NaPbV2F9 (C2/c)

The starting structure is that of NaPbFe2F9 (C2/c), with Fe replaced by V.

VASP relaxed the atoms and the lattice in PBE+U, with PBE PAW potentials (F, Na_pv, V_pv, Pb_d), a 520 eV cutoff, Gaussian smearing of 0.05 eV, U = 3.25 eV on V d and 4×4×3 k-points along the computed cell's own vectors. r2SCAN was run once at that geometry, with no U, from the same starting spins. The spins are collinear and spin–orbit coupling is left out, so no moment has an orbital part. An atom's moment is the part within a sphere round it, so the atoms' moments needn't add up to the cell's. In a test, such moments on V to Ni lay typically 0.2 to 0.4 μB from measured ordered moments. In a test, a search of spin orders like the one below ended with antiparallel spins for three in four known antiferromagnets, and with parallel ones for seven in eight ferromagnets.

Computing times, on virtual CPUs of a shared server
Method | k-points | Work | Runs | Total CPU time
PBE+U (VASP) | 4×4×3 | 1 cell of 26 atoms, relaxed | 5 | 24 h
r2SCAN (VASP) | 4×4×3 | 1 cell of 26 atoms, fixed geometry | 1 | 17 h
A total includes any relaxation, mostly from another method's geometry, and further runs for band edges, spin states, other properties or references, whose cells and meshes can differ.

The PBE+U formation energy is against the pure elements, each relaxed by the same method but with no U on V. It includes the fitted corrections of Wang et al. (2021) that the Materials Project uses: −0.462 eV for each F and −1.700 eV for each V. In a test on known compounds, such values lay typically 0.05 eV per atom from measured enthalpies, and over 0.18 in one case of ten. It doesn't show whether the crystal is stable against other compounds.

Property | Method and value
Net spin moment of the 26-atom cell | PBE+U gives 8.00 μB, r2SCAN gives 8.00 μB
Formation energy | PBE+U gives −3.092 eV/atom
Volume | PBE+U gives 14.05 Å³ per atom

In PBE+U the state given has parallel spins, and a gap at the computed k-points. Its spins started with sizes of 3 μB on V. The crystal was first relaxed from a start with parallel spins, and two other patterns of signs were then tried at that geometry. The first state is the one given. The nearest other had antiparallel spins that cancel, and lay 15 meV per atom of V above it. An order that wasn't tried may lie lower. The relaxation kept the symmetry of the atoms and their starting spins. Any distortions of under 0.02 Å were then averaged out.

The crystal is monoclinic (C2/c). Its 26-atom cell in extended XYZ format, in Å:
26
Lattice="3.6731 -6.3832 0.038 3.6731 6.3832 0.038 -0.3675 0 7.7867" pbc="T T T"
F 3.774 -4.464 3.601
F 3.205 4.464 4.261
F 3.389 -4.464 0.368
F 3.59 4.464 7.495
F 3.581 6.064 1.985
F 3.397 -6.064 5.878
F 5.092 -2.405 2.172
F 1.886 2.405 5.691
F 2.07 -2.405 1.798
F 4.909 2.405 6.065
F 3.01 1.939 3.288
F 3.969 -1.939 4.575
F 4.153 1.939 0.682
F 2.826 -1.939 7.181
F 5.052 -0.408 7.725
F 1.927 0.408 0.138
F 1.743 -0.408 4.031
F 5.236 0.408 3.831
Na 1.837 3.192 0.019
Na 1.653 -3.192 3.912
V -0.184 0 3.893
V 0 0 0
V 1.653 3.192 3.912
V 1.837 -3.192 0.019
Pb 3.581 -0.282 1.985
Pb 3.397 0.282 5.878

Spin moments in μB, in the same order of atoms:
PBE+U: 0.01 0.01 0.01 0.01 0.00 0.00 0.00 0.00 0.00 0.00 0.00 0.00 0.00 0.00 0.00 0.00 0.00 0.00 0.00 0.00 1.90 1.90 1.90 1.90 0.00 0.00
r2SCAN: 0.01 0.01 0.01 0.01 0.00 0.00 0.00 0.00 0.00 0.00 0.00 0.00 0.00 0.00 0.01 0.01 0.01 0.01 0.00 0.00 1.89 1.89 1.85 1.85 0.00 0.00